Computed properties of YAlWS6 (P312)

This crystal was derived from LaAlWO6 (P312) by replacing La by Y, then replacing O by S.

Structure relaxed by r2SCAN in our DFT code. Also run on that structure: the hybrid HSE06 (VASP) and the hybrid HISS+SOC (our DFT code). Relaxed separately: PBEsol (our DFT code).

Computing times, on virtual CPUs of a shared AMD EPYC server
Method | k-points | One run
r2SCAN (our DFT code) | 6×6×5 | 69 s on 1 CPU
r2SCAN (VASP) | 6×6×5 | not given
PBEsol (our DFT code) | 6×6×5 | 35 s on 1 CPU
r2SCAN (our DFT code, second run) | 6×6×5 | 22 s on 1 CPU
LMBJ (VASP) | 6×6×5 | not given
HSE06 (VASP) | 3×3×3 | not given
HISS+SOC (our DFT code) | 3×3×3 | 4.1 min on 2 CPUs
One run is the wall time to compute the 9-atom cell from scratch, at fixed geometry with those k-points, plus any analysis of its bands, orbitals and charges, which differs between methods.

The formation energy's elemental references include the S8 molecule. HISS is a doubly range-separated hybrid on PBE, with exact exchange only at middle range.

Trigonal, P312 (No. 149), with a = 6.182 Å, c = 5.832 Å
S 6l (0.6346, 0.0016, 0.269)
Al 1d (1/3, 2/3, 1/2)
Y 1a (0, 0, 0)
W 1f (2/3, 1/3, 1/2)

Y has 6 S at 2.75 Å; Al has 6 S at 2.39 Å; W has 6 S at 2.38 Å.

At 0 K, PBEsol finds it unstable, with imaginary vibration at the zone centre (down to 68i cm⁻¹).

Property | Method and value
Band gap (eV) | r2SCAN gives 0.16, HSE06 gives 0.52, PBEsol gives 0.00, HISS+SOC gives 0.75
Formation energy (eV/atom) | r2SCAN gives −1.121, PBEsol gives −0.968
Volume per atom (Å³) | r2SCAN gives 21.45, PBEsol gives 20.82
Bulk modulus (GPa) | PBEsol gives 73
Shear modulus (GPa) | PBEsol gives 21
Debye temperature from elasticity (K) | PBEsol gives 269
Highest TO phonon at Γ (cm⁻¹) | PBEsol gives 409

The r2SCAN gap is so narrow that the bands may be crossed or inverted.